Computed properties of TiCr3S6 (R3)

TiCr3S6 was built from TiCr3O6 (R3; itself made from Cr2O3 by substitution) by replacing O by S.

Structure relaxed by PBEsol in a DFT program. Relaxed separately: r2SCAN.

Computing times, on virtual CPUs of a shared Intel Xeon (Granite Rapids) server
Method | k-points | One run
PBEsol | 7×7×7 | 1.9 min on 4 CPUs
r2SCAN | 7×7×7 | 93 s on 6 CPUs
One run is the wall time to compute the 10-atom cell from scratch, at fixed geometry with those k-points, plus any analysis of its bands, orbitals and charges, which differs between methods.

The density of states is a broadened average over interpolated bands, and can be 20% or more from the value at the Fermi level itself. The formation energy's elemental references include the S8 molecule. Bulk TiCr3S6 was computed with one antiparallel order, which can lower its symmetry. At its relaxed geometry under PBEsol, the parallel order ends about 125 meV per magnetic atom higher, and no other order was tried.

The crystal is trigonal (R3). Its primitive cell in fractional coordinates:
a, b, c = 6.377, 6.377, 6.377 Å; α, β, γ = 53.98°, 53.98°, 53.98°
S 0.5833 0.2495 0.915
S 0.915 0.5833 0.2495
S 0.2495 0.915 0.5833
S 0.4239 0.7559 0.0761
S 0.7559 0.0761 0.4239
S 0.0761 0.4239 0.7559
Ti 0.3347 0.3347 0.3347
Cr 0.1637 0.1637 0.1637
Cr 0.8347 0.8347 0.8347
Cr 0.6633 0.6633 0.6633

Property | Method and value
Formation energy (eV/atom) | PBEsol gives −0.920
Spin moment per atom (μB) | PBEsol gives 0.20, r2SCAN gives 0.40
Volume per atom (Å³) | PBEsol gives 15.76
Density of states at E_F (states/eV per atom) | PBEsol gives 0.38, r2SCAN gives 0.48

It has no band gap in PBEsol, and the states at the Fermi level are mainly Cr d and Ti d. The hybrid HSE06 in a DFT program has no result, as its electronic state failed the program's own checks.